Relaxed structures: Cs2RbScF6

The outermost plane of F on both faces of a (110) film of Cs2RbScF6 was replaced by H, Cl or Br. The film has 40 atoms in its cell. They relaxed, at the in-plane lattice that an earlier step gave it.

A (110) film of Cs2RbScF6, about 13 Å thick (on the ordered crystal's own axes), relaxed in PBEsol:
40
Lattice="6.5956 0 0 0 9.3276 0 0 0 25.7401" pbc="T T F"
F 1.747 0 6.833
F 4.849 0 6.833
Rb 3.298 4.664 7.697
Sc 3.298 0 8.037
Cs 0 1.977 8.082
Cs 0 7.351 8.082
F 3.298 2.037 8.154
F 3.298 7.291 8.154
F 1.395 4.664 9.494
F 5.2 4.664 9.494
F 1.911 0 9.58
F 4.685 0 9.58
F 0 2.646 11.004
Sc 0 4.664 10.972
F 0 6.682 11.004
Cs 3.298 2.331 11.123
Cs 3.298 6.996 11.123
Rb 0 0 11.459
F 1.462 4.664 12.352
F 5.134 4.664 12.352
F 1.836 0 13.388
F 4.76 0 13.388
Rb 3.298 4.664 14.281
Cs 0 2.333 14.617
Cs 0 6.995 14.617
F 3.298 2.018 14.736
F 3.298 7.31 14.736
Sc 3.298 0 14.768
F 1.903 0 16.246
F 4.693 0 16.246
F 1.387 4.664 16.16
F 5.209 4.664 16.16
F 0 2.627 17.586
F 0 6.701 17.586
Cs 3.298 2.687 17.658
Sc 0 4.664 17.703
Cs 3.298 6.641 17.658
Rb 0 0 18.043
F 1.551 4.664 18.907
F 5.044 4.664 18.907

A (110) film of Cs2RbScF6, about 13 Å thick (on the ordered crystal's own axes), relaxed in r2SCAN:
40
Lattice="6.5956 0 0 0 9.3276 0 0 0 25.7401" pbc="T T F"
F 1.751 0 6.778
F 4.845 0 6.778
Rb 3.298 4.664 7.664
Sc 3.298 0 7.996
Cs 0 2.008 8.044
Cs 0 7.32 8.044
F 3.298 2.038 8.122
F 3.298 7.289 8.122
F 1.906 0 9.536
F 4.69 0 9.536
F 1.404 4.664 9.515
F 5.191 4.664 9.515
F 0 2.647 11.025
Sc 0 4.664 10.988
F 0 6.681 11.025
Cs 3.298 2.314 11.159
Cs 3.298 7.014 11.159
Rb 0 0 11.426
F 1.448 4.664 12.389
F 5.148 4.664 12.389
F 1.85 0 13.351
F 4.746 0 13.351
Rb 3.298 4.664 14.314
Cs 0 2.35 14.581
Cs 0 6.977 14.581
F 3.298 2.017 14.715
F 3.298 7.31 14.715
Sc 3.298 0 14.752
F 1.894 0 16.225
F 4.702 0 16.225
F 1.392 4.664 16.204
F 5.204 4.664 16.204
F 0 2.626 17.618
F 0 6.702 17.618
Cs 3.298 2.656 17.696
Sc 0 4.664 17.744
Cs 3.298 6.672 17.696
Rb 0 0 18.076
F 1.547 4.664 18.962
F 5.049 4.664 18.962

A (110) film of Cs2RbScF6, about 13 Å thick (on the ordered crystal's own axes), with H for the outermost F, relaxed in PBEsol:
40
Lattice="6.5956 0 0 0 9.3276 0 0 0 25.0862" pbc="T T F"
H 1.749 0 6.508
H 4.846 0 6.508
Rb 3.298 4.664 7.353
Sc 3.298 0 7.72
Cs 0 1.983 7.75
F 3.298 2.019 7.799
Cs 0 7.345 7.75
F 3.298 7.308 7.799
F 1.895 0 9.239
F 4.701 0 9.239
F 1.405 4.664 9.179
F 5.19 4.664 9.179
Sc 0 4.664 10.649
F 0 2.647 10.686
F 0 6.681 10.686
Cs 3.298 2.35 10.79
Cs 3.298 6.977 10.79
Rb 0 0 11.128
F 1.462 4.664 12.03
F 5.133 4.664 12.03
F 1.836 0 13.056
F 4.76 0 13.056
Rb 3.298 4.664 13.958
Cs 0 2.313 14.296
Cs 0 7.014 14.296
Sc 3.298 0 14.437
F 3.298 2.017 14.401
F 3.298 7.311 14.401
F 1.403 4.664 15.848
F 5.193 4.664 15.848
F 1.893 0 15.908
F 4.703 0 15.908
F 0 2.644 17.287
Cs 3.298 2.681 17.336
Cs 3.298 6.647 17.336
F 0 6.683 17.287
Sc 0 4.664 17.366
Rb 0 0 17.733
H 1.549 4.664 18.579
H 5.047 4.664 18.579

A (110) film of Cs2RbScF6, about 13 Å thick (on the ordered crystal's own axes), with H for the outermost F, relaxed in r2SCAN:
40
Lattice="6.5956 0 0 0 9.3276 0 0 0 25.0862" pbc="T T F"
H 1.776 0 6.426
H 4.819 0 6.426
Rb 3.298 4.664 7.325
Sc 3.298 0 7.661
Cs 0 2.023 7.727
Cs 0 7.305 7.727
F 3.298 2.026 7.784
F 3.298 7.302 7.784
F 1.886 0 9.183
F 4.71 0 9.183
F 1.41 4.664 9.202
F 5.185 4.664 9.202
F 0 2.647 10.711
Sc 0 4.664 10.671
F 0 6.68 10.711
Cs 3.298 2.319 10.828
Cs 3.298 7.009 10.828
Rb 0 0 11.093
F 1.447 4.664 12.073
F 5.149 4.664 12.073
F 1.851 0 13.013
F 4.744 0 13.013
Rb 3.298 4.664 13.993
Cs 0 2.345 14.258
Cs 0 6.983 14.258
Sc 3.298 0 14.415
F 3.298 2.017 14.375
F 3.298 7.311 14.375
F 1.887 0 15.884
F 4.708 0 15.884
F 1.412 4.664 15.903
F 5.183 4.664 15.903
F 0 2.638 17.302
F 0 6.689 17.302
Cs 3.298 2.641 17.359
Sc 0 4.664 17.425
Cs 3.298 6.687 17.359
Rb 0 0 17.761
H 1.521 4.664 18.66
H 5.074 4.664 18.66

A (110) film of Cs2RbScF6, about 13 Å thick (on the ordered crystal's own axes), with Cl for the outermost F, relaxed in PBEsol:
40
Lattice="6.5956 0 0 0 9.3276 0 0 0 25.0862" pbc="T T F"
Cl 1.639 0 5.918
Cl 4.956 0 5.918
Rb 3.298 4.664 7.359
Sc 3.298 0 7.699
Cs 0 2.127 7.802
Cs 0 7.2 7.802
F 3.298 2.021 7.905
F 3.298 7.306 7.905
F 1.862 0 9.147
F 4.734 0 9.147
F 1.408 4.664 9.254
F 5.188 4.664 9.254
Sc 0 4.664 10.725
Cs 3.298 2.345 10.838
F 0 2.651 10.775
F 0 6.677 10.775
Cs 3.298 6.982 10.838
Rb 0 0 11.065
F 1.455 4.664 12.111
F 5.141 4.664 12.111
F 1.843 0 12.975
F 4.752 0 12.975
Rb 3.298 4.664 14.021
Cs 0 2.319 14.249
Cs 0 7.009 14.249
F 3.298 2.013 14.311
F 3.298 7.315 14.311
Sc 3.298 0 14.362
F 1.89 0 15.833
F 4.706 0 15.833
F 1.436 4.664 15.939
F 5.159 4.664 15.939
F 0 2.642 17.181
F 0 6.685 17.181
Cs 3.298 2.536 17.284
Cs 3.298 6.791 17.284
Sc 0 4.664 17.388
Rb 0 0 17.727
Cl 1.659 4.664 19.168
Cl 4.937 4.664 19.168

A (110) film of Cs2RbScF6, about 13 Å thick (on the ordered crystal's own axes), with Cl for the outermost F, relaxed in r2SCAN:
40
Lattice="6.5956 0 0 0 9.3276 0 0 0 25.0862" pbc="T T F"
Cl 1.641 0 5.842
Cl 4.955 0 5.842
Rb 3.298 4.664 7.309
Sc 3.298 0 7.638
Cs 0 2.164 7.765
Cs 0 7.163 7.765
F 3.298 2.023 7.86
F 3.298 7.304 7.86
F 1.86 0 9.091
F 4.736 0 9.091
F 1.418 4.664 9.269
F 5.178 4.664 9.269
Sc 0 4.664 10.736
F 0 2.651 10.784
F 0 6.677 10.784
Cs 3.298 2.328 10.851
Cs 3.298 6.999 10.851
Rb 0 0 11.029
F 1.443 4.664 12.141
F 5.152 4.664 12.141
F 1.855 0 12.945
F 4.741 0 12.945
Rb 3.298 4.664 14.057
Cs 0 2.335 14.235
Cs 0 6.992 14.235
F 3.298 2.013 14.302
F 3.298 7.315 14.302
Sc 3.298 0 14.35
F 1.88 0 15.817
F 4.715 0 15.817
F 1.438 4.664 15.995
F 5.157 4.664 15.995
F 0 2.64 17.226
F 0 6.687 17.226
Cs 3.298 2.5 17.321
Cs 3.298 6.828 17.321
Sc 0 4.664 17.449
Rb 0 0 17.778
Cl 1.657 4.664 19.245
Cl 4.939 4.664 19.245

A (110) film of Cs2RbScF6, about 13 Å thick (on the ordered crystal's own axes), with Br for the outermost F, relaxed in PBEsol:
40
Lattice="6.5956 0 0 0 9.3276 0 0 0 25.0862" pbc="T T F"
Br 1.63 0 5.721
Br 4.965 0 5.721
Rb 3.298 4.664 7.346
Sc 3.298 0 7.694
Cs 0 2.153 7.81
Cs 0 7.175 7.81
F 3.298 2.019 7.919
F 3.298 7.309 7.919
F 1.841 0 9.115
F 4.755 0 9.115
F 1.411 4.664 9.269
F 5.184 4.664 9.269
Sc 0 4.664 10.738
Cs 3.298 2.353 10.842
F 0 2.651 10.791
F 0 6.676 10.791
Cs 3.298 6.974 10.842
Rb 0 0 11.051
F 1.453 4.664 12.127
F 5.143 4.664 12.127
F 1.845 0 12.96
F 4.751 0 12.96
Rb 3.298 4.664 14.035
Cs 0 2.31 14.244
Cs 0 7.017 14.244
Sc 3.298 0 14.348
F 3.298 2.012 14.295
F 3.298 7.315 14.295
F 1.887 0 15.817
F 4.709 0 15.817
F 1.457 4.664 15.971
F 5.139 4.664 15.971
F 0 2.645 17.168
F 0 6.683 17.168
Cs 3.298 2.511 17.276
Cs 3.298 6.817 17.276
Sc 0 4.664 17.392
Rb 0 0 17.741
Br 1.668 4.664 19.365
Br 4.928 4.664 19.365

A (110) film of Cs2RbScF6, about 13 Å thick (on the ordered crystal's own axes), with Br for the outermost F, relaxed in r2SCAN:
40
Lattice="6.5956 0 0 0 9.3276 0 0 0 25.0862" pbc="T T F"
Br 1.633 0 5.647
Br 4.963 0 5.647
Rb 3.298 4.664 7.294
Sc 3.298 0 7.634
Cs 0 2.189 7.777
Cs 0 7.139 7.777
F 3.298 2.021 7.876
F 3.298 7.306 7.876
F 1.841 0 9.063
F 4.755 0 9.063
F 1.42 4.664 9.284
F 5.175 4.664 9.284
Sc 0 4.664 10.749
F 0 2.652 10.801
F 0 6.676 10.801
Cs 3.298 2.335 10.855
Cs 3.298 6.993 10.855
Rb 0 0 11.017
F 1.442 4.664 12.155
F 5.153 4.664 12.155
F 1.855 0 12.932
F 4.74 0 12.932
Rb 3.298 4.664 14.069
Cs 0 2.329 14.231
Cs 0 6.999 14.231
Sc 3.298 0 14.337
F 3.298 2.012 14.286
F 3.298 7.315 14.286
F 1.878 0 15.803
F 4.718 0 15.803
F 1.457 4.664 16.023
F 5.139 4.664 16.023
F 0 2.643 17.211
F 0 6.685 17.211
Cs 3.298 2.475 17.31
Cs 3.298 6.853 17.31
Sc 0 4.664 17.452
Rb 0 0 17.793
Br 1.665 4.664 19.439
Br 4.93 4.664 19.439
